Relaxed structures from a DFT study of interstitial Li in ZrSiO4 (I41/amd)

They can include metastable forms and reference structures, such as a clean host or a free molecule. Learned potentials proposed many of the starting structures, and made any amorphous part.

A periodic cell (LiO64Si16Zr16, net moment 1 μB), relaxed in HSE06:
97
Lattice="6.6226 -6.6226 5.988 6.6226 6.6226 5.988 -6.6226 -6.6226 5.988" pbc="T T T"
Li 1.586 0.07 2.231
O -1.253 -1.681 2.662
O 1.154 -1.66 2.662
Si -0.048 -1.678 3.747
Zr 3.359 1.685 3.754
O 3.336 -2.889 4.206
O 3.284 -0.417 4.176
O -0.018 -2.881 4.827
O -0.027 -0.44 4.803
Zr 0.008 -4.975 5.239
Si 3.305 -1.642 5.241
O -2.086 -4.948 5.647
O 2.094 1.666 5.643
O 2.099 -4.969 5.66
O 4.543 -4.986 5.67
O -4.528 -4.944 5.675
O 4.53 1.665 5.662
O 2.085 -1.651 6.317
O 4.524 -1.626 6.317
Si 3.315 -4.963 6.733
Si -3.288 -4.919 6.728
Zr -0.006 -1.66 6.739
Zr 6.618 -1.637 6.728
Si 3.302 1.658 6.73
Zr 6.59 4.917 6.721
O 0.004 -6.178 7.149
O 6.571 -3.722 7.14
O 6.623 2.86 7.15
O 6.654 -6.17 7.209
O 0 -3.748 7.162
O 6.623 0.441 7.157
O 3.318 -6.174 7.816
O -3.302 -6.122 7.812
O -3.288 -3.715 7.812
O 3.31 -3.742 7.804
O 3.301 0.444 7.807
O 3.305 2.872 7.805
Zr -3.231 -8.359 8.232
Zr 3.306 -8.275 8.232
Si 0.004 -4.968 8.227
Si 6.547 -4.894 8.232
Zr 3.305 -1.652 8.231
Si 6.622 1.65 8.236
O -1.121 -8.274 8.633
O 7.827 -1.663 8.647
O 1.27 -8.274 8.666
O -1.218 -1.651 8.658
O 5.396 -1.655 8.66
O 1.21 -1.646 8.657
O -1.206 -4.968 9.313
O 1.213 -4.969 9.306
O 7.826 -5.006 9.251
O 5.377 -4.916 9.325
O 7.832 1.649 9.314
O 5.403 1.654 9.301
Si 0.047 -8.277 9.729
Zr 3.29 -4.964 9.734
Si 6.617 -1.661 9.73
Si -0.004 -1.649 9.733
Zr 3.313 1.661 9.724
Zr 9.934 1.658 9.72
O 3.279 -2.869 10.148
O 3.306 -0.431 10.146
O 9.924 -0.434 10.148
O 3.313 -9.499 10.154
O 3.316 -7.059 10.155
O 9.926 -2.865 10.158
O 0.022 -9.493 10.804
O 0.02 -7.06 10.808
O -0.011 -2.876 10.802
O 6.641 -2.889 10.793
O -0.012 -0.441 10.821
O 6.623 -0.445 10.804
Zr 0.002 -11.58 11.21
Si 3.311 -8.279 11.226
Zr 0.008 -4.977 11.225
Zr 6.612 -4.972 11.241
Si 3.296 -1.649 11.224
Si 9.919 -1.642 11.225
O 2.091 -4.989 11.644
O 4.524 -4.99 11.647
O 2.09 -8.284 12.297
O 4.531 -8.281 12.297
O 4.543 -1.683 12.257
O 11.141 -1.65 12.293
O 2.07 -1.626 12.288
O 8.711 -1.647 12.303
Si 3.308 -5.015 12.723
Zr 6.619 -1.657 12.734
O 6.623 -6.184 13.142
O 6.629 -3.761 13.138
O 3.305 -6.238 13.786
O 3.305 -3.847 13.82
Zr 3.307 -8.275 14.219
Si 6.625 -4.97 14.22
O 5.415 -4.975 15.302
O 7.839 -4.968 15.298

A periodic cell (LiO64Si16Zr16, charge +1), relaxed in DD-RSH-CAM:
97
Lattice="6.6226 -6.6226 5.988 6.6226 6.6226 5.988 -6.6226 -6.6226 5.988" pbc="T T T"
Li 1.539 0.116 2.23
O -1.201 -1.679 2.651
O 1.22 -1.614 2.676
Si -0.013 -1.665 3.746
Zr 3.361 1.693 3.769
O 3.3 -0.448 4.135
O 3.339 -2.87 4.159
O 0.003 -2.868 4.815
O -0.013 -0.438 4.799
Zr 0.002 -4.97 5.238
Si 3.308 -1.647 5.23
O 2.108 1.659 5.641
O -4.53 -4.958 5.679
O -2.1 -4.969 5.659
O 2.106 -4.972 5.658
O 4.526 -4.984 5.666
O 4.521 1.663 5.661
O 2.098 -1.654 6.302
O 4.517 -1.632 6.305
Si -3.301 -4.954 6.729
Si 3.311 -4.967 6.739
Zr 0.001 -1.659 6.737
Zr 6.616 -1.635 6.731
Si 3.304 1.657 6.737
Zr 6.581 4.915 6.705
O 6.563 -3.724 7.136
O -0.003 -6.179 7.156
O 6.641 -6.159 7.214
O -0.001 -3.76 7.157
O 6.622 0.453 7.152
O 6.63 2.863 7.154
O -3.348 -6.188 7.8
O 3.314 -6.173 7.817
O -3.289 -3.766 7.824
O 3.306 -3.753 7.807
O 3.303 0.45 7.812
O 3.305 2.866 7.808
Zr -3.21 -8.381 8.233
Zr 3.31 -8.276 8.241
Si 0.001 -4.969 8.227
Si 6.536 -4.883 8.232
Zr 3.308 -1.654 8.232
Si 6.623 1.653 8.236
O -1.183 -8.286 8.648
O 1.223 -8.275 8.649
O 7.827 -1.659 8.646
O -1.212 -1.652 8.655
O 5.407 -1.652 8.657
O 1.204 -1.649 8.652
O 7.814 -4.992 9.246
O -1.208 -4.975 9.309
O 1.201 -4.967 9.311
O 5.378 -4.908 9.329
O 5.414 1.656 9.306
O 7.833 1.657 9.307
Si 0.026 -8.279 9.729
Zr 3.289 -4.961 9.733
Si -0.003 -1.651 9.727
Si 6.621 -1.657 9.725
Zr 9.931 1.631 9.746
Zr 3.313 1.654 9.726
O 3.314 -9.49 10.149
O 9.929 -0.45 10.149
O 3.315 -7.071 10.151
O 3.285 -2.862 10.16
O 9.933 -2.863 10.154
O 3.31 -0.443 10.161
O 0.01 -9.487 10.796
O 0.009 -7.068 10.8
O -0.008 -2.867 10.803
O 6.639 -2.872 10.797
O -0.006 -0.455 10.822
O 6.625 -0.452 10.806
Zr -0.002 -11.578 11.209
Si 3.313 -8.281 11.226
Zr 0.01 -4.979 11.225
Zr 6.609 -4.967 11.242
Si 3.3 -1.653 11.234
Si 9.928 -1.652 11.225
O 2.099 -4.977 11.651
O 4.518 -4.978 11.656
O 2.103 -8.282 12.301
O 4.522 -8.282 12.303
O 4.523 -1.685 12.305
O 8.726 -1.653 12.302
O 11.139 -1.658 12.297
O 2.102 -1.64 12.33
Si 3.31 -4.994 12.723
Zr 6.646 -1.654 12.706
O 6.623 -6.171 13.138
O 6.623 -3.76 13.142
O 3.307 -6.191 13.804
O 3.316 -3.785 13.804
Zr 3.308 -8.279 14.21
Si 6.623 -4.969 14.22
O 5.414 -4.968 15.297
O 7.826 -4.969 15.303

A periodic cell (LiO64Si16Zr16, net moment 1 μB), relaxed in DD-RSH-CAM:
97
Lattice="6.6226 -6.6226 5.988 6.6226 6.6226 5.988 -6.6226 -6.6226 5.988" pbc="T T T"
Li 1.595 0.06 2.235
O -1.256 -1.678 2.666
O 1.13 -1.655 2.659
Si -0.057 -1.674 3.748
Zr 3.363 1.686 3.756
O 3.34 -2.884 4.212
O 3.28 -0.417 4.184
O -0.026 -2.872 4.827
O -0.029 -0.446 4.805
Zr 0.008 -4.976 5.238
Si 3.303 -1.641 5.241
O -2.095 -4.941 5.646
O 2.102 1.668 5.644
O 2.105 -4.967 5.659
O 4.538 -4.985 5.672
O -4.522 -4.941 5.67
O 4.524 1.664 5.662
O 2.091 -1.653 6.319
O 4.517 -1.623 6.318
Si 3.315 -4.963 6.732
Si -3.293 -4.91 6.725
Zr -0.006 -1.66 6.741
Zr 6.617 -1.64 6.732
Si 3.303 1.659 6.73
Zr 6.59 4.915 6.717
O 0.005 -6.168 7.148
O 6.574 -3.731 7.14
O 6.621 2.852 7.148
O 6.66 -6.164 7.21
O 0 -3.754 7.163
O 6.624 0.447 7.155
O 3.315 -6.166 7.814
O -3.31 -6.098 7.814
O -3.291 -3.712 7.808
O 3.311 -3.75 7.802
O 3.3 0.452 7.805
O 3.307 2.866 7.805
Zr -3.23 -8.36 8.232
Zr 3.305 -8.273 8.226
Si 0.005 -4.966 8.227
Si 6.552 -4.898 8.231
Zr 3.304 -1.651 8.23
Si 6.621 1.649 8.235
O -1.101 -8.267 8.63
O 7.82 -1.66 8.647
O 1.271 -8.275 8.67
O -1.211 -1.653 8.656
O 5.404 -1.656 8.659
O 1.202 -1.645 8.658
O 7.82 -5.008 9.25
O -1.198 -4.966 9.313
O 1.208 -4.969 9.306
O 5.385 -4.919 9.322
O 7.822 1.648 9.314
O 5.408 1.655 9.299
Si 0.055 -8.276 9.73
Zr 3.293 -4.963 9.728
Si 6.617 -1.661 9.73
Si -0.005 -1.649 9.731
Zr 3.313 1.661 9.721
Zr 9.933 1.66 9.724
O 3.277 -2.862 10.145
O 3.309 -0.437 10.143
O 3.312 -9.49 10.153
O 3.315 -7.066 10.155
O 9.929 -2.861 10.159
O 9.925 -0.44 10.15
O 0.022 -9.485 10.804
O 0.026 -7.067 10.811
O -0.01 -2.87 10.801
O 6.64 -2.883 10.79
O 6.62 -0.451 10.802
O -0.015 -0.447 10.817
Zr -0.001 -11.581 11.209
Si 3.311 -8.279 11.225
Zr 0.01 -4.979 11.223
Zr 6.613 -4.968 11.24
Si 3.295 -1.648 11.221
Si 9.921 -1.644 11.225
O 2.099 -4.994 11.639
O 4.517 -4.99 11.645
O 2.098 -8.282 12.295
O 4.522 -8.28 12.297
O 4.539 -1.686 12.251
O 11.138 -1.653 12.29
O 2.072 -1.623 12.279
O 8.717 -1.648 12.299
Si 3.308 -5.023 12.72
Zr 6.618 -1.655 12.728
O 6.622 -6.175 13.139
O 6.629 -3.767 13.138
O 3.307 -6.239 13.78
O 3.298 -3.867 13.82
Zr 3.306 -8.275 14.223
Si 6.624 -4.969 14.219
O 5.421 -4.974 15.299
O 7.829 -4.967 15.298
